Relaxed structures: Ag2CdSiS2Se2

Biaxial strain was applied to Ag2CdSiS2Se2 in the (001) plane. Positive strain is tensile. Indices refer to the conventional cell of the ordered crystal (C2). The atoms and the rest of the lattice relaxed, so that the only stress is the imposed one.

Ag2CdSiS2Se2 (C2), relaxed in PBEsol (VASP):
{"group": "C2", "cell": {"a": 12.822, "b": 5.646, "c": 5.666, "beta": 115.49}, "sites": [["Ag", "4c", 0.2495, 0.9928, 0.2859], ["Cd", "2a", 0, 0.5125, 0], ["S", "4c", 0.1094, 0.2287, 0.3828], ["Se", "4c", 0.1237, 0.7875, 0.8384], ["Si", "2b", 0, 0.0199, 0.5]]}

Ag2CdSiS2Se2 (C2), -1.6% biaxial strain in the (001) plane, relaxed in HSE06 (VASP):
{"group": "C2", "cell": {"a": 12.909, "b": 5.592, "c": 5.787, "beta": 114.67}, "sites": [["Ag", "4c", 0.2482, 0.9904, 0.7774], ["Cd", "2b", 0, 0.5068, 0.5], ["S", "4c", 0.1077, 0.2297, 0.8845], ["Se", "4c", 0.1191, 0.7916, 0.3312], ["Si", "2a", 0, 0.0202, 0]]}

Ag2CdSiS2Se2 (C2), -1.6% biaxial strain in the (001) plane, relaxed in PBEsol (VASP):
{"group": "C2", "cell": {"a": 12.618, "b": 5.556, "c": 5.767, "beta": 115.3}, "sites": [["Ag", "4c", 0.2462, 0.981, 0.7816], ["Cd", "2b", 0, 0.5194, 0.5], ["S", "4c", 0.1093, 0.2333, 0.879], ["Se", "4c", 0.1254, 0.7894, 0.3332], ["Si", "2a", 0, 0.0234, 0]]}

Ag2CdSiS2Se2 (C2), -1.6% biaxial strain in the (001) plane, relaxed in r2SCAN (VASP):
{"group": "C2", "cell": {"a": 12.825, "b": 5.588, "c": 5.785, "beta": 114.77}, "sites": [["Ag", "4c", 0.2471, 0.9799, 0.7838], ["Cd", "2b", 0, 0.5197, 0.5], ["S", "4c", 0.1067, 0.2313, 0.8776], ["Se", "4c", 0.1227, 0.7925, 0.3289], ["Si", "2a", 0, 0.0231, 0]]}

Ag2CdSiS2Se2 (C2), -0.8% biaxial strain in the (001) plane, relaxed in HSE06 (VASP):
{"group": "C2", "cell": {"a": 13.014, "b": 5.637, "c": 5.74, "beta": 114.8}, "sites": [["Ag", "4c", 0.2492, 0.9944, 0.7788], ["Cd", "2b", 0, 0.5056, 0.5], ["S", "4c", 0.1074, 0.2277, 0.8854], ["Se", "4c", 0.1185, 0.7905, 0.3327], ["Si", "2a", 0, 0.0194, 0]]}

Ag2CdSiS2Se2 (C2), -0.8% biaxial strain in the (001) plane, relaxed in PBEsol (VASP):
{"group": "C2", "cell": {"a": 12.721, "b": 5.601, "c": 5.717, "beta": 115.38}, "sites": [["Ag", "4c", 0.2481, 0.9874, 0.7841], ["Cd", "2b", 0, 0.5154, 0.5], ["S", "4c", 0.1094, 0.2308, 0.8809], ["Se", "4c", 0.1245, 0.7886, 0.3361], ["Si", "2a", 0, 0.0213, 0]]}

Ag2CdSiS2Se2 (C2), -0.8% biaxial strain in the (001) plane, relaxed in r2SCAN (VASP):
8
Lattice="2.8171 6.4646 0.0237 -2.8162 6.4647 0.0243 -0.0002 -2.4397 5.1938" pbc="T T T"
Cd -0.091 6.464 0.024
Se -1.639 4.478 0.894
Ag 0.076 2.514 1.497
S 1.527 6.917 2.001
Si 2.698 5.245 2.621
S 1.527 3.573 3.24
Ag 0.076 7.975 3.745
Se -1.639 6.012 4.349

Ag2CdSiS2Se2 (C2), +0.8% biaxial strain in the (001) plane, relaxed in HSE06 (VASP):
{"group": "C2", "cell": {"a": 13.226, "b": 5.728, "c": 5.644, "beta": 115.09}, "sites": [["Ag", "4c", 0.2497, 0.5016, 0.2196], ["Cd", "2b", 0, 0.5038, 0.5], ["S", "4c", 0.1069, 0.2245, 0.8876], ["Se", "4c", 0.1176, 0.7881, 0.3352], ["Si", "2a", 0, 0.0181, 0]]}

Ag2CdSiS2Se2 (C2), +0.8% biaxial strain in the (001) plane, relaxed in PBEsol (VASP):
{"group": "C2", "cell": {"a": 12.926, "b": 5.692, "c": 5.613, "beta": 115.61}, "sites": [["Ag", "4c", 0.2495, 0.4976, 0.2126], ["Cd", "2b", 0, 0.5103, 0.5], ["S", "4c", 0.1095, 0.2268, 0.8846], ["Se", "4c", 0.1231, 0.7863, 0.3404], ["Si", "2a", 0, 0.0187, 0]]}

Ag2CdSiS2Se2 (C2), +0.8% biaxial strain in the (001) plane, relaxed in r2SCAN (VASP):
{"group": "C2", "cell": {"a": 13.139, "b": 5.724, "c": 5.64, "beta": 115.29}, "sites": [["Ag", "4c", 0.2494, 0.4975, 0.7106], ["Cd", "2a", 0, 0.511, 0], ["S", "4c", 0.1066, 0.2248, 0.3837], ["Se", "4c", 0.1206, 0.7882, 0.8361], ["Si", "2b", 0, 0.0182, 0.5]]}

Ag2CdSiS2Se2 (C2), +1.6% biaxial strain in the (001) plane, relaxed in HSE06 (VASP):
{"group": "C2", "cell": {"a": 13.259, "b": 5.774, "c": 5.594, "beta": 114.55}, "sites": [["Ag", "4c", 0.2493, 0.4949, 0.2793], ["Cd", "2b", 0, 0.4971, 0.5], ["S", "4c", 0.1067, 0.777, 0.3245], ["Se", "4c", 0.1172, 0.2131, 0.8979], ["Si", "2a", 0, 0.9826, 0]]}

Ag2CdSiS2Se2 (C2), +1.6% biaxial strain in the (001) plane, relaxed in PBEsol (VASP):
{"group": "C2", "cell": {"a": 12.945, "b": 5.737, "c": 5.56, "beta": 114.96}, "sites": [["Ag", "4c", 0.2487, 0.4981, 0.2862], ["Cd", "2b", 0, 0.4914, 0.5], ["S", "4c", 0.1094, 0.7749, 0.3326], ["Se", "4c", 0.1226, 0.215, 0.903], ["Si", "2a", 0, 0.9823, 0]]}

Ag2CdSiS2Se2 (C2), +1.6% biaxial strain in the (001) plane, relaxed in r2SCAN (VASP):
{"group": "C2", "cell": {"a": 13.154, "b": 5.77, "c": 5.589, "beta": 114.64}, "sites": [["Ag", "4c", 0.2488, 0.4975, 0.2879], ["Cd", "2b", 0, 0.4912, 0.5], ["S", "4c", 0.1065, 0.777, 0.3273], ["Se", "4c", 0.12, 0.2133, 0.9021], ["Si", "2a", 0, 0.9831, 0]]}

Ag2CdSiS2Se2 (C2), +1.6% biaxial strain in the (001) plane, other dimensions held, relaxed in HSE06 (VASP):
{"group": "C2", "cell": {"a": 13.33, "b": 5.774, "c": 5.705, "beta": 115.3}, "sites": [["Ag", "4c", 0.2497, 0.5034, 0.722], ["Cd", "2a", 0, 0.5021, 0], ["S", "4c", 0.1067, 0.2234, 0.3891], ["Se", "4c", 0.1166, 0.7882, 0.8346], ["Si", "2b", 0, 0.0181, 0.5]]}

Ag2CdSiS2Se2 (C2), +1.6% biaxial strain in the (001) plane, other dimensions held, relaxed in PBEsol (VASP):
{"group": "C2", "cell": {"a": 13.028, "b": 5.737, "c": 5.682, "beta": 115.85}, "sites": [["Ag", "4c", 0.2498, 0.5006, 0.216], ["Cd", "2b", 0, 0.5063, 0.5], ["S", "4c", 0.1099, 0.2261, 0.8881], ["Se", "4c", 0.1218, 0.7861, 0.3404], ["Si", "2a", 0, 0.0184, 0]]}

Ag2CdSiS2Se2 (C2), +1.6% biaxial strain in the (001) plane, other dimensions held, relaxed in r2SCAN (VASP):
{"group": "C2", "cell": {"a": 13.243, "b": 5.77, "c": 5.707, "beta": 115.46}, "sites": [["Ag", "4c", 0.2499, 0.5002, 0.7149], ["Cd", "2a", 0, 0.5071, 0], ["S", "4c", 0.1068, 0.2243, 0.387], ["Se", "4c", 0.1191, 0.7881, 0.8355], ["Si", "2b", 0, 0.0181, 0.5]]}
